Monoclinic ZrPtNi3Pd from first principles

This crystal was built from ZrPtNi4 (F-43m) by replacing 25% of the Ni by Pd in an ordered pattern, then rearranging the Pd and Ni atoms into a pattern of space group Cm.

How was it computed?
Structure relaxed by r2SCAN in our DFT code. Also run on that structure: the hybrid HSE06 (our DFT code). Relaxed separately: PBEsol (our DFT code).

Computing times, on virtual CPUs of a shared AMD EPYC server
Method | k-points | One run
r2SCAN (our DFT code) | 7×7×7 | 3.4 min on 2 CPUs
r2SCAN (GPAW) | 7×7×7 | not given
PBEsol (our DFT code) | 7×7×7 | 2.5 min on 2 CPUs
r2SCAN (our DFT code, second run) | 7×7×7 | 3.9 min on 1 CPU
HSE06 (our DFT code) | 7×7×7 | 3.3 min on 16 CPUs
One run is the wall time to compute the 12-atom cell from scratch, at fixed geometry with those k-points, plus any analysis of its bands, orbitals and charges, which differs between methods.

The properties listed below are for a state with no moment on Ni. HSE06 tends to make a metal's bands too wide and its moments too large, so a GGA is often nearer to measurement. The density of states is a broadened average over interpolated bands, and can be 20% or more from the value at the Fermi level itself. The k-mesh alone can make changes of about 3% in the density of states, so its trend here is hardly resolved.

What does the calculation predict?
Property | r2SCAN | HSE06 | PBEsol
Formation energy (eV/atom) | −0.478 | n/a | −0.494
Volume per atom (Å³) | 13.57 | n/a | 13.36
Density of states within 0.4 eV of E_F (states/eV per atom) | 0.94 | 0.53 | 1.06

It has no band gap in r2SCAN, and the states at the Fermi level are mainly Ni d. It has none in HSE06 either.

What is known of its stability?
At 0 K, the machine-learned potential PET-OMat-S finds no imaginary vibration in a supercell of 48 atoms.

Where are the atoms?
The crystal is monoclinic (Cm). Its primitive cell in extended XYZ format, in Å:
12
Lattice="-0.0007 -3.4333 -3.3652 -3.4558 0.021 3.4133 -3.3199 3.515 -7.0195" pbc="T T T"
Pd -2.443 -0.768 -6.084
Pd -2.585 0.84 -0.856
Ni -2.596 -0.887 0.906
Ni -5.942 0.978 -4.431
Ni -4.218 2.684 -4.455
Ni -4.237 -0.905 -0.782
Ni -4.218 0.968 -6.138
Ni -4.237 0.801 0.89
Zr -6.756 3.512 -3.582
Zr -3.372 0.079 -3.514
Pt -5.144 1.879 -1.916
Pt -1.67 -1.766 -1.632